Relaxed structures: SnPb4Se2Te3

In SnPb4Se2Te3, every Pb atom was replaced by Zn, Cd or Hg. Each began in the structure of SnPb4Se2Te3, and the atoms and the lattice relaxed within its symmetry.

SnPb4Se2Te3 (R3m), relaxed in HISS:
{"group": "R3m", "cell": {"a": 4.475, "c": 54.798}, "sites": [["Pb", "3a", 0, 0, 0.0269], ["Pb", "3a", 0, 0, 0.2271], ["Pb", "3a", 0, 0, 0.623], ["Pb", "3a", 0, 0, 0.8313], ["Se", "3a", 0, 0, 0.5287], ["Se", "3a", 0, 0, 0.9249], ["Sn", "3a", 0, 0, 0.429], ["Te", "3a", 0, 0, 0.1287], ["Te", "3a", 0, 0, 0.3248], ["Te", "3a", 0, 0, 0.7287]]}

SnZn4Se2Te3 (R3m), unstable to distortion according to a learned potential, relaxed in r2SCAN (doubtful: it relaxed to a cell whose proportions differ from the given one's by over 8%):
{"group": "R3m", "cell": {"a": 4.189, "c": 57.982}, "sites": [["Se", "3a", 0, 0, 0.5208], ["Se", "3a", 0, 0, 0.9097], ["Sn", "3a", 0, 0, 0.4336], ["Te", "3a", 0, 0, 0.1286], ["Te", "3a", 0, 0, 0.3054], ["Te", "3a", 0, 0, 0.7074], ["Zn", "3a", 0, 0, 0.0296], ["Zn", "3a", 0, 0, 0.252], ["Zn", "3a", 0, 0, 0.625], ["Zn", "3a", 0, 0, 0.8609]]}

SnCd4Se2Te3 (R3m), unstable to distortion according to a learned potential, relaxed in PBEsol:
{"group": "R3m", "cell": {"a": 4.17, "c": 51.174}, "sites": [["Cd", "3a", 0, 0, 0.0191], ["Cd", "3a", 0, 0, 0.207], ["Cd", "3a", 0, 0, 0.4204], ["Cd", "3a", 0, 0, 0.8135], ["Se", "3a", 0, 0, 0.1172], ["Se", "3a", 0, 0, 0.5119], ["Sn", "3a", 0, 0, 0.6131], ["Te", "3a", 0, 0, 0.3169], ["Te", "3a", 0, 0, 0.7184], ["Te", "3a", 0, 0, 0.9095]]}

SnCd4Se2Te3 (R3m), unstable to distortion according to a learned potential, relaxed in HSE06:
{"group": "R3m", "cell": {"a": 4.217, "c": 51.81}, "sites": [["Cd", "3a", 0, 0, 0.0232], ["Cd", "3a", 0, 0, 0.2284], ["Cd", "3a", 0, 0, 0.6219], ["Cd", "3a", 0, 0, 0.8346], ["Se", "3a", 0, 0, 0.5301], ["Se", "3a", 0, 0, 0.9248], ["Sn", "3a", 0, 0, 0.4289], ["Te", "3a", 0, 0, 0.1323], ["Te", "3a", 0, 0, 0.3236], ["Te", "3a", 0, 0, 0.7252]]}

SnCd4Se2Te3 (R3m), unstable to distortion according to a learned potential, relaxed in HISS:
{"group": "R3m", "cell": {"a": 4.207, "c": 51.641}, "sites": [["Cd", "3a", 0, 0, 0.0188], ["Cd", "3a", 0, 0, 0.2074], ["Cd", "3a", 0, 0, 0.4201], ["Cd", "3a", 0, 0, 0.8136], ["Se", "3a", 0, 0, 0.1172], ["Se", "3a", 0, 0, 0.5118], ["Sn", "3a", 0, 0, 0.6131], ["Te", "3a", 0, 0, 0.3168], ["Te", "3a", 0, 0, 0.7185], ["Te", "3a", 0, 0, 0.9096]]}

SnHg4Se2Te3 (R3m), unstable to distortion according to a learned potential, relaxed in PBEsol:
{"group": "R3m", "cell": {"a": 4.184, "c": 51.331}, "sites": [["Hg", "3a", 0, 0, 0.0187], ["Hg", "3a", 0, 0, 0.207], ["Hg", "3a", 0, 0, 0.4205], ["Hg", "3a", 0, 0, 0.8138], ["Se", "3a", 0, 0, 0.117], ["Se", "3a", 0, 0, 0.5125], ["Sn", "3a", 0, 0, 0.6129], ["Te", "3a", 0, 0, 0.3157], ["Te", "3a", 0, 0, 0.718], ["Te", "3a", 0, 0, 0.9109]]}

SnHg4Se2Te3 (R3m), unstable to distortion according to a learned potential, relaxed in r2SCAN:
{"group": "R3m", "cell": {"a": 4.249, "c": 51.905}, "sites": [["Hg", "3a", 0, 0, 0.0194], ["Hg", "3a", 0, 0, 0.2063], ["Hg", "3a", 0, 0, 0.4203], ["Hg", "3a", 0, 0, 0.8132], ["Se", "3a", 0, 0, 0.1172], ["Se", "3a", 0, 0, 0.513], ["Sn", "3a", 0, 0, 0.6131], ["Te", "3a", 0, 0, 0.3149], ["Te", "3a", 0, 0, 0.7178], ["Te", "3a", 0, 0, 0.9118]]}

SnHg4Se2Te3 (R3m), unstable to distortion according to a learned potential, relaxed in HSE06:
{"group": "R3m", "cell": {"a": 4.24, "c": 51.698}, "sites": [["Hg", "3a", 0, 0, 0.0194], ["Hg", "3a", 0, 0, 0.2064], ["Hg", "3a", 0, 0, 0.4199], ["Hg", "3a", 0, 0, 0.8128], ["Se", "3a", 0, 0, 0.1173], ["Se", "3a", 0, 0, 0.5135], ["Sn", "3a", 0, 0, 0.6132], ["Te", "3a", 0, 0, 0.3149], ["Te", "3a", 0, 0, 0.7176], ["Te", "3a", 0, 0, 0.9121]]}

SnHg4Se2Te3 (R3m), unstable to distortion according to a learned potential, relaxed in HISS:
{"group": "R3m", "cell": {"a": 4.226, "c": 51.491}, "sites": [["Hg", "3a", 0, 0, 0.0226], ["Hg", "3a", 0, 0, 0.2295], ["Hg", "3a", 0, 0, 0.6223], ["Hg", "3a", 0, 0, 0.8358], ["Se", "3a", 0, 0, 0.5284], ["Se", "3a", 0, 0, 0.9245], ["Sn", "3a", 0, 0, 0.4288], ["Te", "3a", 0, 0, 0.1298], ["Te", "3a", 0, 0, 0.3244], ["Te", "3a", 0, 0, 0.7271]]}

SnHg4Se2Te3 (R3m), held on the lattice of SnPb4Se2Te3, relaxed in PBEsol:
{"group": "R3m", "cell": {"a": 4.437, "c": 54.322}, "sites": [["Hg", "3a", 0, 0, 0.0245], ["Hg", "3a", 0, 0, 0.2471], ["Hg", "3a", 0, 0, 0.6328], ["Hg", "3a", 0, 0, 0.8422], ["Se", "3a", 0, 0, 0.5179], ["Se", "3a", 0, 0, 0.9245], ["Sn", "3a", 0, 0, 0.4217], ["Te", "3a", 0, 0, 0.1174], ["Te", "3a", 0, 0, 0.3252], ["Te", "3a", 0, 0, 0.7195]]}

SnHg4Se2Te3 (R3m), held on the lattice of SnPb4Se2Te3, relaxed in r2SCAN:
{"group": "R3m", "cell": {"a": 4.497, "c": 55.067}, "sites": [["Hg", "3a", 0, 0, 0.0129], ["Hg", "3a", 0, 0, 0.1959], ["Hg", "3a", 0, 0, 0.4076], ["Hg", "3a", 0, 0, 0.7986], ["Se", "3a", 0, 0, 0.1238], ["Se", "3a", 0, 0, 0.5221], ["Sn", "3a", 0, 0, 0.6175], ["Te", "3a", 0, 0, 0.3241], ["Te", "3a", 0, 0, 0.7216], ["Te", "3a", 0, 0, 0.923]]}
